Crystal record: Cd2InSbS4Br2 (Cm)

This crystal was derived from CdBiS2Br (C2/m) by replacing Bi by Sb, then replacing 50% of the Sb by In in an ordered pattern.

We optimised the atoms and lattice with plane-wave PBE in GPAW, keeping the symmetry. We then ran the hybrid HSE06@PBE (GPAW) on the result. For comparison we relaxed it with the machine-learned potential PET-MAD-S 1.6.

Computing times, on virtual CPUs of a shared server
Method | k-points | One run
PBE (GPAW) | 7×7×3 | 3.7 min on 6 CPUs
r2SCAN (VASP) | 7×7×3 | not given
HSE06@PBE (GPAW) | 4×4×2 | 10 min on 4 CPUs
PET-MAD-S 1.6 | n/a | under 1 s on 1 CPU
One run is the wall time to compute the 10-atom cell from scratch, at fixed geometry with those k-points, plus any analysis of its bands, orbitals and charges, which differs between methods.

An atom moved by 1.0 Å as the cell relaxed, so its bonds may not be those that it was built with. The cell's proportions changed by 34% as it relaxed. The formation energy's elemental references include the Br2 molecule and the S8 molecule.

{"space_group": "Cm (No. 8)", "abc_angstrom": [14.975, 3.946, 9.858], "angles": [90, 106.57, 90], "sites": [["S", "2a", 0.6704, 0, 0.6024], ["S", "2a", 0.0499, 0, 0.2849], ["S", "2a", 0.2998, 0, 0.382], ["S", "2a", 0.9446, 0, 0.6997], ["Br", "2a", 0.6362, 0, 0.0255], ["Br", "2a", 0.3643, 0, 0.984], ["Cd", "2a", 0.0503, 0, 0.5439], ["Cd", "2a", 0.9948, 0, 0.0036], ["In", "2a", 0.671, 0, 0.3303], ["Sb", "2a", 0.3186, 0, 0.6436]]}

Property | PBE | HSE06@PBE | PET-MAD-S 1.6
Band gap (eV) | 1.31 | 1.97 | n/a
Formation energy (eV/atom) | −0.589 | n/a | −0.747
Volume per atom (Å³) | 27.92 | n/a | 26.98
Bulk modulus (GPa) | n/a | n/a | 28

In PBE the gap is indirect; the valence edge is mainly S p.

At 0 K, PET-MAD-S 1.6 finds no imaginary vibration in a supercell of 40 atoms.